Computed properties of Y4VP2Se (P2/m)

Y4VP2Se was derived from Y4AsP2Se (P2/m) by replacing As by V.

How was it computed?
The geometry is from r2SCAN (500 eV cutoff) under symmetry constraints. Values from the hybrid HSE06 and PBEsol follow a separate relaxation.

Computing times, on virtual CPUs of a shared AMD EPYC server
Method | k-points | One run
r2SCAN | 6×10×6 | 2 min on 2 CPUs
PBEsol | 6×10×6 | 2.2 min on 1 CPU
r2SCAN+D3(BJ) | 6×10×6 | 2.1 min on 8 CPUs
HSE06 | 5×8×5 | 88 s on 8 CPUs
One run is the wall time to compute the 8-atom cell from scratch, at fixed geometry with those k-points, plus any analysis of its bands, orbitals and charges, which differs between methods.

The formation energy's elemental references include orthorhombic P. HSE06 tends to make a metal's bands too wide and its moments too large, so a GGA is often nearer to measurement. The density of states is a broadened average over interpolated bands, and can be 20% or more from the value at the Fermi level itself. Bulk Y4VP2Se was computed with parallel spins. At its relaxed geometry under PBEsol, the lower of two antiparallel starts ends within 15 meV per magnetic atom, so the true order is left open.

Where are the atoms?
The crystal is monoclinic (P2/m). Its primitive cell in extended XYZ format, in Å:
8
Lattice="7.1395 0 0.1097 0 4.0009 0 -2.2638 0 6.7232" pbc="T T T"
P -1.132 2 3.362
P 2.438 0 3.416
V 0 0 0
Se 3.57 2 0.055
Y 0.077 0 4.933
Y 4.799 0 1.9
Y 1.285 2 1.882
Y 3.591 2 4.951

What does the calculation predict?
Property | Method and value
Formation energy (eV/atom) | r2SCAN gives −1.203, HSE06 gives −1.264, PBEsol gives −0.994
Spin moment per atom (μB) | r2SCAN gives 0.51, HSE06 gives 0.54, PBEsol gives 0.48
Volume per atom (Å³) | r2SCAN gives 24.13, HSE06 gives 24.01, PBEsol gives 23.10
Bulk modulus (GPa) | PBEsol gives 76
Density of states at E_F (states/eV per atom) | r2SCAN gives 0.44, HSE06 gives 0.35, PBEsol gives 0.46
Shear modulus (GPa) | PBEsol gives 35

It has no band gap in r2SCAN. It has none in HSE06 either.

What is known of its stability?
At 0 K, r2SCAN finds no imaginary vibration at the zone centre.